Relaxed structures: BaCaTi2O6

Biaxial strain was applied to BaCaTi2O6 in the (001) plane. Positive strain is tensile. The atoms and the rest of the lattice relaxed, so that the only stress is the imposed one.

BaCaTi2O6 (P4/mmm), +0.5% biaxial strain in the (001) plane, relaxed in PBEsol:
{"group": "P4/mmm", "cell": {"a": 3.928, "c": 7.777}, "sites": [["Ba", "1b", 0, 0, 0.5], ["Ca", "1a", 0, 0, 0], ["O", "1c", 0.5, 0.5, 0], ["O", "1d", 0.5, 0.5, 0.5], ["O", "4i", 0, 0.5, 0.237], ["Ti", "2h", 0.5, 0.5, 0.2426]]}

BaCaTi2O6 (P4/mmm), +1% biaxial strain in the (001) plane, relaxed in PBEsol:
{"group": "P4/mmm", "cell": {"a": 3.947, "c": 7.754}, "sites": [["Ba", "1b", 0, 0, 0.5], ["Ca", "1a", 0, 0, 0], ["O", "1c", 0.5, 0.5, 0], ["O", "1d", 0.5, 0.5, 0.5], ["O", "4i", 0, 0.5, 0.2371], ["Ti", "2h", 0.5, 0.5, 0.2428]]}

BaCaTi2O6 (P4/mmm), +1.5% biaxial strain in the (001) plane, relaxed in PBEsol:
{"group": "P4/mmm", "cell": {"a": 3.967, "c": 7.732}, "sites": [["Ba", "1b", 0, 0, 0.5], ["Ca", "1a", 0, 0, 0], ["O", "1c", 0.5, 0.5, 0], ["O", "1d", 0.5, 0.5, 0.5], ["O", "4i", 0, 0.5, 0.2371], ["Ti", "2h", 0.5, 0.5, 0.2429]]}

BaCaTi2O6 (P4/mmm), +1.5% biaxial strain in the (001) plane, other dimensions held, relaxed in PBEsol:
{"group": "P4/mmm", "cell": {"a": 3.967, "c": 7.8}, "sites": [["Ba", "1b", 0, 0, 0.5], ["Ca", "1a", 0, 0, 0], ["O", "1c", 0.5, 0.5, 0], ["O", "1d", 0.5, 0.5, 0.5], ["O", "4i", 0, 0.5, 0.2372], ["Ti", "2h", 0.5, 0.5, 0.2425]]}
